Relaxed structures: Ge5SiN8

Biaxial strain was applied to Ge5SiN8 in the (001) plane. Positive strain is tensile. Indices refer to the conventional cell of the ordered crystal (Pm). On the hexagonal axes of the simpler crystal in which Si and Ge aren't told apart, (001) is of the type {10-10}. The atoms and the rest of the lattice relaxed, so that the only stress is the imposed one.

Ge5SiN8 (Pm), -1.2% biaxial strain in the (001) plane, relaxed in PBEsol:
{"group": "Pm", "cell": {"a": 7.877, "b": 3.018, "c": 8.022, "beta": 119.34}, "sites": [["Ge", "1a", 0.4006, 0, 0.1719], ["Ge", "1a", 0.7588, 0, 0.5873], ["Ge", "1a", 0.8369, 0, 0.2376], ["Ge", "1b", 0.1691, 0.5, 0.7618], ["Ge", "1b", 0.593, 0.5, 0.83], ["N", "1a", 0.0232, 0, 0.6884], ["N", "1a", 0.3063, 0, 0.3448], ["N", "1a", 0.6652, 0, 0.3297], ["N", "1a", 0.6709, 0, 0.9764], ["N", "1b", 0.321, 0.5, 0.0248], ["N", "1b", 0.3317, 0.5, 0.6597], ["N", "1b", 0.6938, 0.5, 0.6677], ["N", "1b", 0.9879, 0.5, 0.3059], ["Si", "1b", 0.2416, 0.5, 0.4141]]}

Ge5SiN8 (Pm), -2.4% biaxial strain in the (001) plane, relaxed in PBEsol:
{"group": "Pm", "cell": {"a": 7.782, "b": 2.981, "c": 8.056, "beta": 118.78}, "sites": [["Ge", "1a", 0.3986, 0, 0.171], ["Ge", "1a", 0.7538, 0, 0.5812], ["Ge", "1a", 0.8387, 0, 0.2366], ["Ge", "1b", 0.1673, 0.5, 0.7629], ["Ge", "1b", 0.5948, 0.5, 0.8309], ["N", "1a", 0.0201, 0, 0.6871], ["N", "1a", 0.3115, 0, 0.3493], ["N", "1a", 0.6638, 0, 0.3267], ["N", "1a", 0.6755, 0, 0.9777], ["N", "1b", 0.3166, 0.5, 0.0235], ["N", "1b", 0.333, 0.5, 0.6626], ["N", "1b", 0.6884, 0.5, 0.6627], ["N", "1b", 0.9914, 0.5, 0.3082], ["Si", "1b", 0.2464, 0.5, 0.4196]]}

Ge5SiN8 (Pm), -3.6% biaxial strain in the (001) plane, relaxed in PBEsol:
{"group": "Pm", "cell": {"a": 7.686, "b": 2.944, "c": 8.088, "beta": 118.21}, "sites": [["Ge", "1a", 0.3964, 0, 0.1702], ["Ge", "1a", 0.7491, 0, 0.575], ["Ge", "1a", 0.8406, 0, 0.2354], ["Ge", "1b", 0.1656, 0.5, 0.7643], ["Ge", "1b", 0.597, 0.5, 0.8316], ["N", "1a", 0.0168, 0, 0.6857], ["N", "1a", 0.3165, 0, 0.3536], ["N", "1a", 0.6624, 0, 0.3235], ["N", "1a", 0.6806, 0, 0.9788], ["N", "1b", 0.312, 0.5, 0.0225], ["N", "1b", 0.3343, 0.5, 0.6656], ["N", "1b", 0.6829, 0.5, 0.6578], ["N", "1b", 0.9948, 0.5, 0.3108], ["Si", "1b", 0.2511, 0.5, 0.4253]]}

Ge5SiN8 (Pm), -3.6% biaxial strain in the (001) plane, other dimensions held, relaxed in PBEsol:
{"group": "Pm", "cell": {"a": 7.686, "b": 2.944, "c": 7.918, "beta": 118.99}, "sites": [["Ge", "1a", 0.397, 0, 0.166], ["Ge", "1a", 0.7503, 0, 0.5826], ["Ge", "1a", 0.8428, 0, 0.2426], ["Ge", "1b", 0.1628, 0.5, 0.7558], ["Ge", "1b", 0.5949, 0.5, 0.8368], ["N", "1a", 0.0154, 0, 0.67], ["N", "1a", 0.3201, 0, 0.3529], ["N", "1a", 0.6623, 0, 0.3267], ["N", "1a", 0.6686, 0, 0.984], ["N", "1b", 0.3052, 0.5, 0.0185], ["N", "1b", 0.3346, 0.5, 0.6628], ["N", "1b", 0.6998, 0.5, 0.6773], ["N", "1b", 0.9954, 0.5, 0.3043], ["Si", "1b", 0.2509, 0.5, 0.4196]]}
